Relaxed structures: Ga2Al2N3P

In Ga2Al2N3P, every P atom was replaced by As or Sb. Each began in the structure of Ga2Al2N3P, and the atoms and the lattice relaxed within its symmetry.

Ga2Al2N3P (Cmm2), relaxed in LDA (GPAW):
{"group": "Cmm2", "cell": {"a": 6.592, "b": 6.69, "c": 4.665}, "sites": [["Al", "4e", 0, 0.2744, 0.5233], ["Ga", "4d", 0.2309, 0.5, 0.9791], ["N", "2b", 0, 0.5, 0.2662], ["N", "4c", 0.25, 0.25, 0.7354], ["P", "2a", 0, 0, 0.2581]]}

Ga2Al2N3As (Cmm2), relaxed in LDA (GPAW):
{"group": "Cmm2", "cell": {"a": 6.642, "b": 6.775, "c": 4.71}, "sites": [["Al", "4e", 0, 0.2783, 0.5269], ["As", "2a", 0, 0, 0.2589], ["Ga", "4d", 0.2272, 0.5, 0.9749], ["N", "2b", 0, 0.5, 0.268], ["N", "4c", 0.25, 0.25, 0.7348]]}

Ga2Al2N3Sb (Cmm2), relaxed in LDA (GPAW):
{"group": "Cmm2", "cell": {"a": 6.682, "b": 7.023, "c": 4.857}, "sites": [["Al", "4e", 0, 0.2891, 0.5368], ["Ga", "4d", 0.215, 0.5, 0.9598], ["N", "2b", 0, 0.5, 0.2777], ["N", "4c", 0.25, 0.25, 0.7344], ["Sb", "2a", 0, 0, 0.2604]]}

Ga2Al2N3As (Cmm2), held on the lattice of Ga2Al2N3P, relaxed in LDA (GPAW):
{"group": "Cmm2", "cell": {"a": 6.592, "b": 6.69, "c": 4.665}, "sites": [["Al", "4e", 0, 0.2782, 0.5276], ["As", "2a", 0, 0, 0.2579], ["Ga", "4d", 0.2264, 0.5, 0.9749], ["N", "2b", 0, 0.5, 0.268], ["N", "4c", 0.25, 0.25, 0.7346]]}
